Crystal record: MgGdSn (Pnma)

The starting structure is that of MgCeSn (Pnma), with Ce replaced by Gd.

VASP relaxed the atoms and the lattice in PBE+U, with PBE PAW potentials (Mg, Sn_d, Gd), a 520 eV cutoff, Gaussian smearing of 0.1 eV, U = 6 eV on Gd f and 4×6×3 k-points along the computed cell's own vectors. The spins are collinear and spin–orbit coupling is left out, so no moment has an orbital part. An atom's moment is the part within a sphere round it, so the atoms' moments needn't add up to the cell's. In a test, a search of spin orders like the one below ended with antiparallel spins for three in four known antiferromagnets, and with parallel ones for seven in eight ferromagnets.

Computing times, on virtual CPUs of a shared server
Method | k-points | Work | Runs | Total CPU time
PBE+U (VASP) | 4×6×3 | 1 cell of 12 atoms, relaxed | 7 | 16 h
A total includes any relaxation, mostly from another method's geometry, and further runs for band edges, spin states, other properties or references, whose cells and meshes can differ.

The PBE+U formation energy is against the pure elements, each relaxed by the same method, and has no fitted corrections. In a test on known compounds, such values lay typically 0.05 eV per atom from measured enthalpies, and over 0.18 in one case of ten. It doesn't show whether the crystal is stable against other compounds.

The crystal is orthorhombic, Pnma (No. 62), with a = 7.623 Å, b = 4.558 Å, c = 9.018 Å. These and the sites are of the conventional cell, and the computed one has 12 atoms.

Element | Site | Position | Spin moment in PBE+U (μB)
Mg | 4c | 0.1505, 3/4, 0.0639 | 0.00
Sn | 4c | 0.2333, 1/4, 0.8780 | −0.07
Gd | 4c | 0.4749, 1/4, 0.1759 | 7.06

Property | Method and value
Net spin moment of the 12-atom cell | PBE+U gives 30.63 μB
Formation energy | PBE+U gives −0.556 eV/atom
Volume | PBE+U gives 26.11 Å³ per atom

In PBE+U the state given has parallel spins, and no gap or one of under 0.1 eV. Its spins started with sizes of 7 μB on Gd. The crystal was first relaxed from a start with parallel spins, and two other patterns of signs were then tried at that geometry. The first state is the one given. The nearest other had antiparallel spins that cancel, and lay 17 meV per atom of Gd above it. An order that wasn't tried may lie lower. The relaxation kept the symmetry of the atoms and their starting spins. Any distortions of under 0.02 Å were then averaged out.